Relaxed structures: Al5P2As2Sb

In Al5P2As2Sb, one Al atom in 15 (next to 1 As and 3 P) was replaced by Zn, Ge or Sn. All runs used one cell of 30 atoms, in which the atoms and the lattice relaxed.

Al5P2As2Sb (Cm), relaxed in r2SCAN (VASP):
{"group": "Cm", "cell": {"a": 6.967, "b": 4.023, "c": 16.637, "beta": 98.02}, "sites": [["Al", "2a", 0.1006, 0.5, 0.8014], ["Al", "2a", 0.2048, 0, 0.6142], ["Al", "2a", 0.2954, 0.5, 0.3867], ["Al", "2a", 0.3998, 0, 0.199], ["Al", "2a", 0.4999, 0.5, 0.0002], ["As", "2a", 0.0499, 0, 0.1493], ["As", "2a", 0.15, 0.5, 0.9507], ["P", "2a", 0.2527, 0, 0.7578], ["P", "2a", 0.4475, 0, 0.343], ["Sb", "2a", 0.3493, 0.5, 0.5478]]}

Al5P2As2Sb (Cm), relaxed in PBEsol (VASP):
{"group": "Cm", "cell": {"a": 6.965, "b": 4.022, "c": 16.628, "beta": 98.02}, "sites": [["Al", "2a", 0.1005, 0.5, 0.801], ["Al", "2a", 0.2048, 0, 0.6142], ["Al", "2a", 0.2953, 0.5, 0.3866], ["Al", "2a", 0.4, 0, 0.1992], ["Al", "2a", 0.4998, 0.5, 0.0001], ["As", "2a", 0.0501, 0, 0.1494], ["As", "2a", 0.1499, 0.5, 0.9505], ["P", "2a", 0.2529, 0, 0.758], ["P", "2a", 0.4475, 0, 0.3434], ["Sb", "2a", 0.3492, 0.5, 0.5475]]}

Zn substituting for Al (next to 1 As and 3 P) in Al5P2As2Sb (Cm), 1 in 15, relaxed in r2SCAN (VASP):
30
Lattice="5.9953 -3.4614 0.0002 -0.0013 -6.925 0.0001 1.9981 -1.1536 -16.5904" pbc="T T T"
As 1.999 -8.074 -14.127
As 5.991 -8.082 -14.127
As 4 -4.618 -14.128
Al 1.999 -5.768 -13.317
Al 5.998 -5.772 -13.323
Al 3.995 -2.31 -13.317
P 1.996 -5.768 -10.921
P 5.994 -5.769 -10.931
P 3.994 -2.307 -10.921
Al 3.997 -6.922 -10.22
Al 1.994 -3.46 -10.217
Al 5.994 -3.464 -10.22
Sb 4.01 -6.917 -7.535
Sb 1.985 -3.455 -7.534
Sb 5.996 -3.477 -7.535
Al 2.015 -8.07 -6.28
Al 5.996 -8.098 -6.28
Al 3.983 -4.608 -6.28
P 2.014 -8.069 -3.978
P 5.994 -8.098 -3.978
P 3.98 -4.606 -3.978
Al 1.998 -5.771 -3.29
Zn 5.996 -5.77 -3.286
Al 3.997 -2.308 -3.29
As 1.996 -5.769 -0.819
As 5.992 -5.768 -0.822
As 3.995 -2.307 -0.819
Al 4.012 -6.914 -0.017
Al 1.979 -3.451 -0.017
Al 5.995 -3.48 -0.017

Zn substituting for Al (next to 1 As and 3 P) in Al5P2As2Sb (Cm), 1 in 15, relaxed in PBEsol (VASP):
30
Lattice="5.9883 -3.4573 0.0004 -0.0018 -6.9178 0.0002 1.9953 -1.152 -16.5805" pbc="T T T"
As 1.997 -8.066 -14.12
As 5.985 -8.074 -14.119
As 3.995 -4.613 -14.12
Al 1.996 -5.762 -13.302
Al 5.992 -5.766 -13.31
Al 3.991 -2.307 -13.302
P 1.992 -5.762 -10.91
P 5.986 -5.762 -10.921
P 3.989 -2.304 -10.91
Al 3.992 -6.914 -10.212
Al 1.991 -3.456 -10.209
Al 5.986 -3.459 -10.212
Sb 4.008 -6.908 -7.534
Sb 5.989 -3.476 -7.534
Sb 1.98 -3.45 -7.533
Al 2.016 -8.06 -6.274
Al 5.989 -8.093 -6.274
Al 3.975 -4.601 -6.273
P 1.999 -8.068 -3.965
P 5.987 -8.074 -3.965
P 3.987 -4.608 -3.964
Al 1.995 -5.765 -3.295
Zn 5.988 -5.764 -3.299
Al 3.993 -2.305 -3.295
As 1.993 -5.763 -0.822
As 5.984 -5.761 -0.844
As 3.99 -2.304 -0.822
Al 4.008 -6.905 -0.018
Al 5.987 -3.478 -0.018
Al 1.973 -3.446 -0.018

Ge substituting for Al (next to 1 As and 3 P) in Al5P2As2Sb (Cm), 1 in 15, spin-polarized, relaxed in r2SCAN (VASP):
30
Lattice="6.0657 -3.502 -0.001 0.0041 -6.997 -0.0005 2.024 -1.1685 -16.4166" pbc="T T T"
As 6.076 -8.167 -13.966
As 4.042 -4.665 -13.966
As 2.026 -1.174 -13.965
Al 4.052 -9.332 -13.153
Al 2.027 -5.835 -13.152
Al 6.067 -5.834 -13.159
P 4.05 -9.331 -10.78
P 2.025 -5.834 -10.779
P 6.066 -5.834 -10.789
Al 4.05 -6.998 -10.067
Al 2.021 -3.498 -10.072
Al 6.066 -3.506 -10.067
Sb 4.059 -6.994 -7.41
Sb 2.016 -3.495 -7.415
Sb 6.067 -3.515 -7.41
Al 2.041 -8.159 -6.333
Al 6.071 -8.182 -6.334
Al 4.032 -4.659 -6.331
P 6.071 -8.261 -3.975
P 2.109 -8.12 -3.975
P 3.958 -4.617 -3.972
Ge 6.064 -5.832 -3.331
Al 4.047 -9.327 -3.249
Al 2.02 -5.834 -3.249
As 2.026 -5.833 -0.799
As 6.069 -5.835 -0.816
As 4.046 -2.335 -0.799
Al 0.005 -6.989 -0.007
Al 4.04 -7.005 -0.007
Al 2.031 -3.504 -0.008

Ge substituting for Al (next to 1 As and 3 P) in Al5P2As2Sb (Cm), 1 in 15, spin-polarized, relaxed in PBEsol (VASP):
30
Lattice="6.06 -3.4987 -0.0007 0.0021 -6.9938 -0.0004 2.0216 -1.1672 -16.3972" pbc="T T T"
As 6.07 -8.161 -13.95
As 4.037 -4.662 -13.949
As 2.024 -1.174 -13.949
Al 4.047 -9.326 -13.135
Al 2.024 -5.833 -13.135
Al 6.061 -5.83 -13.142
P 4.044 -9.325 -10.761
P 2.021 -5.831 -10.761
P 6.059 -5.829 -10.77
Al 4.044 -6.994 -10.057
Al 2.019 -3.496 -10.062
Al 6.06 -3.502 -10.057
Sb 4.055 -6.991 -7.404
Sb 2.015 -3.494 -7.408
Sb 6.063 -3.513 -7.404
Al 2.037 -8.156 -6.321
Al 6.065 -8.176 -6.322
Al 4.03 -4.658 -6.318
P 6.061 -8.241 -3.962
P 2.091 -8.12 -3.962
P 3.968 -4.622 -3.958
Ge 6.057 -5.828 -3.336
Al 4.041 -9.321 -3.249
Al 2.016 -5.83 -3.248
As 2.021 -5.829 -0.799
As 6.06 -5.83 -0.829
As 4.04 -2.332 -0.799
Al 6.062 -10.486 -0.012
Al 4.036 -6.998 -0.012
Al 2.025 -3.5 -0.012

Sn substituting for Al (next to 1 As and 3 P) in Al5P2As2Sb (Cm), 1 in 15, spin-polarized, relaxed in r2SCAN (VASP):
30
Lattice="6.0979 -3.5206 -0.0001 0.0009 -7.0397 0 2.033 -1.1738 -16.4493" pbc="T T T"
Al 2.035 -8.198 -16.432
Al 6.086 -8.222 -16.432
Al 4.076 -4.7 -16.432
As 2.038 -8.213 -13.973
As 6.1 -8.217 -13.973
As 4.064 -4.693 -13.973
Al 2.034 -5.867 -13.166
Al 6.1 -5.868 -13.182
Al 4.066 -2.348 -13.166
P 2.032 -5.866 -10.79
P 6.097 -5.866 -10.814
P 4.064 -2.346 -10.79
Al 4.073 -7.035 -10.093
Al 2.024 -3.515 -10.092
Al 6.097 -3.529 -10.093
Sb 4.095 -7.026 -7.434
Sb 6.1 -3.553 -7.434
Sb 2.009 -3.506 -7.434
Al 6.101 -8.258 -6.373
Al 2.073 -8.193 -6.373
Al 4.03 -4.673 -6.371
P 6.098 -8.454 -4.02
P 2.242 -8.093 -4.02
P 3.856 -4.573 -4.018
Sn 6.096 -5.866 -3.418
Al 4.066 -9.384 -3.24
Al 2.031 -5.867 -3.24
As 2.033 -5.866 -0.783
As 4.065 -2.347 -0.783
As 6.097 -5.866 -0.739

Sn substituting for Al (next to 1 As and 3 P) in Al5P2As2Sb (Cm), 1 in 15, spin-polarized, relaxed in PBEsol (VASP):
30
Lattice="6.0941 -3.5184 0.0002 0.0012 -7.0347 0.0001 2.0312 -1.1727 -16.4265" pbc="T T T"
Al 2.033 -8.195 -16.411
Al 6.084 -8.215 -16.411
Al 4.07 -4.695 -16.412
As 2.038 -8.209 -13.951
As 6.099 -8.212 -13.951
As 4.061 -4.689 -13.951
Al 6.096 -5.864 -13.162
Al 2.034 -5.864 -13.144
Al 4.065 -2.346 -13.144
P 4.062 -9.378 -10.768
P 2.029 -5.862 -10.768
P 6.091 -5.861 -10.793
Al 4.069 -7.029 -10.081
Al 2.022 -3.512 -10.082
Al 6.092 -3.526 -10.081
Sb 4.095 -7.022 -7.427
Sb 6.098 -3.552 -7.427
Sb 2.009 -3.505 -7.428
Al 6.099 -8.251 -6.363
Al 2.072 -8.189 -6.363
Al 4.031 -4.672 -6.36
P 6.094 -8.435 -4.009
P 2.229 -8.094 -4.009
P 3.863 -4.575 -4.007
Sn 6.09 -5.861 -3.43
Al 4.063 -9.376 -3.233
Al 2.028 -5.864 -3.233
As 2.032 -5.861 -0.779
As 6.092 -5.862 -0.754
As 4.061 -2.346 -0.779
